Relaxed structures: YZrBi

In YZrBi, every Bi atom was replaced by Sn, Sb or Pb. Each began in the structure of YZrBi, and the atoms and the lattice relaxed within its symmetry.

YZrBi (P4/nmm), relaxed in OFR2 (VASP):
{"group": "P4/nmm", "origin": 2, "cell": {"a": 4.324, "c": 8.323}, "sites": [["Bi", "2c", 0.25, 0.25, 0.2665], ["Y", "2c", 0.25, 0.25, 0.6485], ["Zr", "2a", 0.25, 0.75, 0]]}

YZrBi (P4/nmm), relaxed in HSE06 (our DFT code):
{"group": "P4/nmm", "origin": 2, "cell": {"a": 4.369, "c": 8.31}, "sites": [["Bi", "2c", 0.25, 0.25, 0.2661], ["Y", "2c", 0.25, 0.25, 0.6524], ["Zr", "2a", 0.25, 0.75, 0]]}

YZrBi (P4/nmm), relaxed in optB88-vdW (CP2K):
{"group": "P4/nmm", "origin": 2, "cell": {"a": 4.38, "c": 8.424}, "sites": [["Bi", "2c", 0.25, 0.25, 0.2702], ["Y", "2c", 0.25, 0.25, 0.6513], ["Zr", "2a", 0.25, 0.75, 0]]}

YZrSn (P4/nmm), relaxed in PBEsol (our DFT code):
{"group": "P4/nmm", "origin": 2, "cell": {"a": 4.314, "c": 8.155}, "sites": [["Sn", "2c", 0.25, 0.25, 0.2665], ["Y", "2c", 0.25, 0.25, 0.6581], ["Zr", "2a", 0.25, 0.75, 0]]}

YZrSn (P4/nmm), relaxed in OFR2 (VASP):
{"group": "P4/nmm", "origin": 2, "cell": {"a": 4.338, "c": 8.162}, "sites": [["Sn", "2c", 0.25, 0.25, 0.2672], ["Y", "2c", 0.25, 0.25, 0.6597], ["Zr", "2a", 0.25, 0.75, 0]]}

YZrSn (P4/nmm), relaxed in HSE06 (our DFT code):
{"group": "P4/nmm", "origin": 2, "cell": {"a": 4.378, "c": 8.201}, "sites": [["Sn", "2c", 0.25, 0.25, 0.2647], ["Y", "2c", 0.25, 0.25, 0.6602], ["Zr", "2a", 0.25, 0.75, 0]]}

YZrSn (P4/nmm), relaxed in optB88-vdW (CP2K):
{"group": "P4/nmm", "origin": 2, "cell": {"a": 4.378, "c": 8.261}, "sites": [["Sn", "2c", 0.25, 0.25, 0.2703], ["Y", "2c", 0.25, 0.25, 0.6605], ["Zr", "2a", 0.25, 0.75, 0]]}

YZrSb (P4/nmm), relaxed in OFR2 (VASP):
{"group": "P4/nmm", "origin": 2, "cell": {"a": 4.272, "c": 8.178}, "sites": [["Sb", "2c", 0.25, 0.25, 0.2635], ["Y", "2c", 0.25, 0.25, 0.6468], ["Zr", "2a", 0.25, 0.75, 0]]}

YZrSb (P4/nmm), relaxed in optB88-vdW (CP2K):
{"group": "P4/nmm", "origin": 2, "cell": {"a": 4.312, "c": 8.272}, "sites": [["Sb", "2c", 0.25, 0.25, 0.2657], ["Y", "2c", 0.25, 0.25, 0.6477], ["Zr", "2a", 0.25, 0.75, 0]]}

YZrPb (P4/nmm), relaxed in PBEsol (our DFT code):
{"group": "P4/nmm", "origin": 2, "cell": {"a": 4.343, "c": 8.248}, "sites": [["Pb", "2c", 0.25, 0.25, 0.2714], ["Y", "2c", 0.25, 0.25, 0.6608], ["Zr", "2a", 0.25, 0.75, 0]]}

YZrPb (P4/nmm), relaxed in OFR2 (VASP):
{"group": "P4/nmm", "origin": 2, "cell": {"a": 4.362, "c": 8.253}, "sites": [["Pb", "2c", 0.25, 0.25, 0.2722], ["Y", "2c", 0.25, 0.25, 0.6621], ["Zr", "2a", 0.25, 0.75, 0]]}

YZrPb (P4/nmm), relaxed in HSE06 (our DFT code):
{"group": "P4/nmm", "origin": 2, "cell": {"a": 4.399, "c": 8.3}, "sites": [["Pb", "2c", 0.25, 0.25, 0.2704], ["Y", "2c", 0.25, 0.25, 0.663], ["Zr", "2a", 0.25, 0.75, 0]]}

YZrPb (P4/nmm), relaxed in optB88-vdW (CP2K):
{"group": "P4/nmm", "origin": 2, "cell": {"a": 4.405, "c": 8.347}, "sites": [["Pb", "2c", 0.25, 0.25, 0.2757], ["Y", "2c", 0.25, 0.25, 0.6643], ["Zr", "2a", 0.25, 0.75, 0]]}

YZrSn (P4/nmm), held on the lattice of YZrBi, relaxed in r2SCAN (our DFT code):
{"group": "P4/nmm", "origin": 2, "cell": {"a": 4.366, "c": 8.391}, "sites": [["Sn", "2c", 0.25, 0.25, 0.2653], ["Y", "2c", 0.25, 0.25, 0.6609], ["Zr", "2a", 0.25, 0.75, 0]]}

YZrSn (P4/nmm), held on the lattice of YZrBi, relaxed in PBEsol (our DFT code):
{"group": "P4/nmm", "origin": 2, "cell": {"a": 4.312, "c": 8.301}, "sites": [["Sn", "2c", 0.25, 0.25, 0.2651], ["Y", "2c", 0.25, 0.25, 0.6578], ["Zr", "2a", 0.25, 0.75, 0]]}

YZrSn (P4/nmm), held on the lattice of YZrBi, relaxed in OFR2 (VASP):
{"group": "P4/nmm", "origin": 2, "cell": {"a": 4.324, "c": 8.323}, "sites": [["Sn", "2c", 0.25, 0.25, 0.266], ["Y", "2c", 0.25, 0.25, 0.6594], ["Zr", "2a", 0.25, 0.75, 0]]}

YZrSn (P4/nmm), held on the lattice of YZrBi, relaxed in HSE06 (our DFT code):
{"group": "P4/nmm", "origin": 2, "cell": {"a": 4.368, "c": 8.313}, "sites": [["Sn", "2c", 0.25, 0.25, 0.264], ["Y", "2c", 0.25, 0.25, 0.6604], ["Zr", "2a", 0.25, 0.75, 0]]}

YZrSn (P4/nmm), held on the lattice of YZrBi, relaxed in optB88-vdW (CP2K):
{"group": "P4/nmm", "origin": 2, "cell": {"a": 4.38, "c": 8.424}, "sites": [["Sn", "2c", 0.25, 0.25, 0.2691], ["Y", "2c", 0.25, 0.25, 0.6605], ["Zr", "2a", 0.25, 0.75, 0]]}
